Relaxed structures: MoP

Hydrostatic pressure was applied to MoP. The atoms and the lattice relaxed at each pressure.

MoP (P-6m2), at 2 GPa, relaxed in AM05 (VASP):
{"group": "P-6m2", "cell": {"a": 3.187, "c": 3.165}, "sites": [["Mo", "1e", "2/3", "1/3", 0], ["P", "1b", 0, 0, 0.5]]}

MoP (P-6m2), at 2 GPa, relaxed in r2SCAN (our DFT code):
{"group": "P-6m2", "cell": {"a": 3.224, "c": 3.176}, "sites": [["Mo", "1e", "2/3", "1/3", 0], ["P", "1b", 0, 0, 0.5]]}

MoP (P-6m2), at 2 GPa, relaxed in vdW-DF-C09 (SIESTA):
{"group": "P-6m2", "cell": {"a": 3.209, "c": 3.19}, "sites": [["Mo", "1e", "2/3", "1/3", 0], ["P", "1b", 0, 0, 0.5]]}

MoP (P-6m2), at 4 GPa, relaxed in AM05 (VASP):
{"group": "P-6m2", "cell": {"a": 3.177, "c": 3.16}, "sites": [["Mo", "1e", "2/3", "1/3", 0], ["P", "1b", 0, 0, 0.5]]}

MoP (P-6m2), at 4 GPa, relaxed in r2SCAN (our DFT code):
{"group": "P-6m2", "cell": {"a": 3.213, "c": 3.17}, "sites": [["Mo", "1e", "2/3", "1/3", 0], ["P", "1b", 0, 0, 0.5]]}

MoP (P-6m2), at 4 GPa, relaxed in vdW-DF-C09 (SIESTA):
{"group": "P-6m2", "cell": {"a": 3.199, "c": 3.185}, "sites": [["Mo", "1e", "2/3", "1/3", 0], ["P", "1b", 0, 0, 0.5]]}

MoP (P-6m2), at 6 GPa, relaxed in AM05 (VASP):
{"group": "P-6m2", "cell": {"a": 3.167, "c": 3.155}, "sites": [["Mo", "1e", "2/3", "1/3", 0], ["P", "1b", 0, 0, 0.5]]}

MoP (P-6m2), at 6 GPa, relaxed in r2SCAN (our DFT code):
{"group": "P-6m2", "cell": {"a": 3.203, "c": 3.165}, "sites": [["Mo", "1e", "2/3", "1/3", 0], ["P", "1b", 0, 0, 0.5]]}

MoP (P-6m2), at 6 GPa, relaxed in vdW-DF-C09 (SIESTA):
{"group": "P-6m2", "cell": {"a": 3.188, "c": 3.18}, "sites": [["Mo", "1e", "2/3", "1/3", 0], ["P", "1b", 0, 0, 0.5]]}
